Y3ScS4 (Pm-3m)

Y3ScS4 was built from YS (Fm-3m) by replacing 25% of the Y by Sc in an ordered pattern.

Structure relaxed by PBEsol in the program VASP. Relaxed separately: the machine-learned potential PET-OMAD-S.

Computing times, on virtual CPUs of a shared Intel Xeon server
Method | k-points | One run
PBEsol (VASP) | 7×7×7 | not given
r2SCAN (GPAW) | 7×7×7 | 3.1 min on 2 CPUs
PET-OMAD-S | n/a | under 1 s on 1 CPU
One run is the wall time to compute the 8-atom cell from scratch, at fixed geometry with those k-points, plus any analysis of its bands, orbitals and charges, which differs between methods.

The formation energy's elemental references include the S8 molecule. The thermal expansion is from quasi-harmonic theory to first order, for the perfect crystal. Against 85 measured crystals, PBEsol's mean coefficient was typically 8% off in insulators and 12% in metals, mostly too low, and one time in ten a quarter off or more. The phonons were computed in supercells, with k-meshes of their own and a smearing of 0.3 eV. The learned potential's expansion is only a rough guide: typically 10% off PBEsol's, and at times a third or more. A metal's electrons add a small part, which the learned potential leaves out. The heat capacity is that of harmonic phonons and any free electrons at the static lattice, with the work of expansion. Against 97 measured crystals, PBEsol's heat capacity was typically 1.5% off, and one time in ten 5% or more.

data_Y3ScS4
_symmetry_space_group_name_H-M 'Pm-3m'
_symmetry_Int_Tables_number 221
_cell_length_a 5.397
_cell_length_b 5.397
_cell_length_c 5.397
_cell_angle_alpha 90
_cell_angle_beta 90
_cell_angle_gamma 90
loop_
_atom_site_label
_atom_site_fract_x
_atom_site_fract_y
_atom_site_fract_z
S1 0 0 0
S2 0 0.5 0.5
Sc1 0.5 0.5 0.5
Y1 0 0 0.5

Property | Method and value
Formation energy (eV/atom) | PBEsol gives −2.080, PET-OMAD-S gives −2.101
Volume per atom (Å³) | PBEsol gives 19.65, PET-OMAD-S gives 19.62
Mean linear thermal expansion coefficient at 300 K (10⁻⁶/K) | PBEsol gives 12.1, PET-OMAD-S gives 10.5
Heat capacity at constant pressure at 300 K (J/(K·mol of atoms)) | PBEsol gives 23.5, PET-OMAD-S gives 23.1

It has no band gap in PBEsol, and the states at the Fermi level are mainly Y d and Sc d.

At 0 K, PBEsol finds no imaginary vibration at the zone centre. Its PBEsol energy of mixing from YS and ScS in the Fm-3m structure is +27 meV/atom.